RbInVO4 (Imm2)

The starting structure is that of CsAlTiO4 (Imm2), with Ti replaced by V, Cs replaced by Rb, and Al replaced by In.

VASP relaxed the atoms and the lattice in PBE+U, with PBE PAW potentials (O, V_pv, Rb_sv, In_d), a 520 eV cutoff, Gaussian smearing of 0.05 eV, U = 3.25 eV on V d and 3×3×3 k-points along the computed cell's own vectors. r2SCAN was run once at that geometry, with no U, from the same starting spins. The spins are collinear and spin–orbit coupling is left out, so no moment has an orbital part. An atom's moment is the part within a sphere round it, so the atoms' moments needn't add up to the cell's. In a test, such moments on V to Ni lay typically 0.2 to 0.4 μB from measured ordered moments. In a test, a search of spin orders like the one below ended with antiparallel spins for three in four known antiferromagnets, and with parallel ones for seven in eight ferromagnets.

Computing times, on virtual CPUs of a shared Intel Xeon server
Method | k-points | Work | Runs | Total CPU time
PBE+U (VASP) | 3×3×3 | 1 cell of 28 atoms, relaxed | 11 | 7.3 h
r2SCAN (VASP) | 3×3×3 | 1 cell of 28 atoms, fixed geometry | 1 | 2.3 h
A total includes any relaxation, mostly from another method's geometry, and further runs for band edges, spin states, other properties or references, whose cells and meshes can differ.

A machine-learned potential finds that the relaxed structure, once disturbed, distorts and gains about 16 meV per atom or more. The atoms moved far, or the cell changed much in shape, as it relaxed. So its bonds may not be those of the starting structure. The PBE+U formation energy is against the pure elements, each relaxed by the same method but with no U on V. It includes the fitted corrections of Wang et al. (2021) that the Materials Project uses: −0.687 eV for each O and −1.700 eV for each V. In a test on known compounds, such values lay typically 0.05 eV per atom from measured enthalpies, and over 0.18 in one case of ten. It doesn't show whether the crystal is stable against other compounds.

Net spin moment of the 28-atom cell: PBE+U gives 0.00 μB, r2SCAN gives 0.00 μB
Formation energy: PBE+U gives −2.123 eV/atom
Volume: PBE+U gives 20.99 Å³ per atom

In PBE+U the state given has antiparallel spins that cancel, and a gap at the computed k-points. Its spins started with sizes of 3 μB on V. The cell was doubled to hold this order. The crystal was first relaxed from a start with parallel spins, and two other patterns of signs were then tried at that geometry. The lower lay 19 meV per atom of V below the first state, so it was relaxed in its turn and is the one given. The first had parallel spins, with a net moment of 4.00 μB for this cell. An order that wasn't tried may lie lower. The relaxation kept the symmetry of the atoms and their starting spins. Any distortions of under 0.02 Å were then averaged out.

The crystal is orthorhombic (Imm2). Its 28-atom cell in fractional coordinates:
a, b, c = 7.676, 7.676, 11.342 Å; α, β, γ = 77°, 73.96°, 105.03°
O 0.2344 0.4475 0.7566
O 0.9758 0.4475 0.0152
O 0.796 0.009 0.7566
O 0.5374 0.009 0.0152
O 0.5822 0.3243 0.7526
O 0.923 0.6652 0.7526
O 0.2896 0.9209 0.7896
O 0.6397 0.7207 0.6397
O 0.7344 0.4475 0.2566
O 0.4758 0.4475 0.5152
O 0.296 0.009 0.2566
O 0.0374 0.009 0.5152
O 0.0822 0.3243 0.2526
O 0.423 0.6652 0.2526
O 0.7896 0.9209 0.2896
O 0.1397 0.7207 0.1397
V 0.8557 0.8472 0.6695
V 0.4833 0.4748 0.6695
V 0.3557 0.8472 0.1695
V 0.9833 0.4748 0.1695
Rb 0.0581 0.3837 0.5581
Rb 0.9627 0.0745 0.9627
Rb 0.5581 0.3837 0.0581
Rb 0.4627 0.0745 0.4627
In 0.527 0.0339 0.8311
In 0.1351 0.6419 0.8311
In 0.027 0.0339 0.3311
In 0.6351 0.6419 0.3311

Spin moments in μB, in the same order of atoms:
PBE+U: 0.02 −0.02 −0.02 0.02 0.02 −0.02 0.00 0.00 −0.02 0.02 0.02 −0.02 −0.02 0.02 0.00 0.00 0.94 −0.94 −0.94 0.94 0.00 0.00 0.00 0.00 0.00 0.00 0.00 0.00
r2SCAN: 0.02 −0.02 −0.02 0.02 0.02 −0.02 0.00 0.00 −0.02 0.02 0.02 −0.02 −0.02 0.02 0.00 0.00 0.88 −0.88 −0.88 0.88 0.00 0.00 0.00 0.00 0.00 0.00 0.00 0.00